Relaxed structures: HfSnO4

In HfSnO4, every Hf atom was replaced by Si, Ti or Zr. Each began in the structure of HfSnO4, and the atoms and the lattice relaxed within its symmetry.

HfSnO4 (Cmmm), relaxed in r2SCAN:
{"group": "Cmmm", "cell": {"a": 6.779, "b": 6.831, "c": 3.201}, "sites": [["Hf", "2c", 0, 0.5, 0.5], ["O", "4g", 0.1957, 0.5, 0], ["O", "4j", 0, 0.1938, 0.5], ["Sn", "2a", 0, 0, 0]]}

TiSnO4 (Cmmm), relaxed in r2SCAN:
{"group": "Cmmm", "cell": {"a": 6.618, "b": 6.643, "c": 3.071}, "sites": [["O", "4h", 0.2031, 0, 0.5], ["O", "4i", 0, 0.3129, 0], ["Sn", "2a", 0, 0, 0], ["Ti", "2c", 0, 0.5, 0.5]]}

TiSnO4 (Cmmm), held on the lattice of HfSnO4, relaxed in r2SCAN:
{"group": "Cmmm", "cell": {"a": 6.779, "b": 6.831, "c": 3.201}, "sites": [["O", "4g", 0.1839, 0.5, 0], ["O", "4j", 0, 0.2004, 0.5], ["Sn", "2a", 0, 0, 0], ["Ti", "2c", 0, 0.5, 0.5]]}

TiSnO4 (Cmmm), held on the lattice of HfSnO4, relaxed in PBEsol:
{"group": "Cmmm", "cell": {"a": 6.784, "b": 6.836, "c": 3.199}, "sites": [["O", "4g", 0.1825, 0.5, 0], ["O", "4j", 0, 0.2014, 0.5], ["Sn", "2a", 0, 0, 0], ["Ti", "2c", 0, 0.5, 0.5]]}

TiSnO4 (Cmmm), held on the lattice of HfSnO4, relaxed in HSE06:
{"group": "Cmmm", "cell": {"a": 6.773, "b": 6.827, "c": 3.199}, "sites": [["O", "4g", 0.1828, 0.5, 0], ["O", "4j", 0, 0.1998, 0.5], ["Sn", "2a", 0, 0, 0], ["Ti", "2c", 0, 0.5, 0.5]]}
